Crystal record: CaAuAg (Imma)

This crystal was modelled from CaRhAg (Imma) by replacing Rh by Au.

Method
The geometry is from r2SCAN (500 eV cutoff) under symmetry constraints. Values from PBEsol follow a separate relaxation.

Computing times, on virtual CPUs of a shared AMD EPYC server
Method | k-points | One run
r2SCAN | 10×10×10 | 2.3 min on 1 CPU
PBEsol | 10×10×10 | 86 s on 1 CPU
r2SCAN+rVV10 | 10×10×10 | 1.8 min on 1 CPU
HSE06 | 8×8×8 | 82 s on 8 CPUs
One run is the wall time to compute the 6-atom cell from scratch, at fixed geometry with those k-points, plus any analysis of its bands, orbitals and charges, which differs between methods.

The plasma energy is the unscreened one, from the bands' slopes on the Fermi surface, which was sampled on a fine grid of its own, and not on the k-mesh. It is not the plasmon's energy, which is shifted by transitions between bands. Among metals that have been measured, Drude fits to optical data mostly come within 10% of such values for simple and noble metals. They are up to about 40% lower for transition metals and their compounds, and lower still for strongly correlated ones. The mean over directions is a root mean square. Spin-orbit coupling can matter with Au: in tests on metals with 5d elements, it lowered the plasma energy by 5% typically and 17% at most. The resistivity is only the part that phonons cause in a perfect, ordered crystal, by the Boltzmann equation with harmonic phonons and no thermal expansion. In tests, half of 74 compounds measured 1.1 to 2 times r2SCAN's value, or 1.2 to 2.1 times PBEsol's, in part from their defects. A quarter measured more, carbides often several times as much, and a few about a third less than was computed. Spin-orbit coupling is left out, and can matter with Au: in tests with Ta, W, Re, Ir and Pt, leaving it out put the resistivity 4 to 36% low. The mean over directions is the inverse of the mean conductivity, and is near a polycrystal's value.

Properties
Property | r2SCAN | PBEsol
Formation energy (eV/atom) | −0.477 | −0.473
Volume per atom (Å³) | 21.52 | 20.83
Resistivity from phonons at 300 K (mean over directions), in μΩ cm | n/a | 16.7
Drude plasma energy (mean over directions), in eV | 5.26 | 5.06

It has no band gap in r2SCAN. It has none in HSE06 either.

Stability
At 0 K, r2SCAN finds an imaginary vibration in a supercell of 48 atoms, which may only come from too few k-points, though PBEsol finds no imaginary vibration in a supercell of 48 atoms.

Structure
The crystal is orthorhombic (Imma). Its primitive cell in POSCAR format:
CaAuAg
1.0
-2.8754 2.7965 4.0148
2.8754 -2.7965 4.0148
2.8754 2.7965 -4.0148
Ca Au Ag
2 2 2
Direct
0.3738 0.6238 0.75
0.6262 0.3762 0.25
0 0.5 0
0 0 0.5
0.5 0 0.5
0 0 0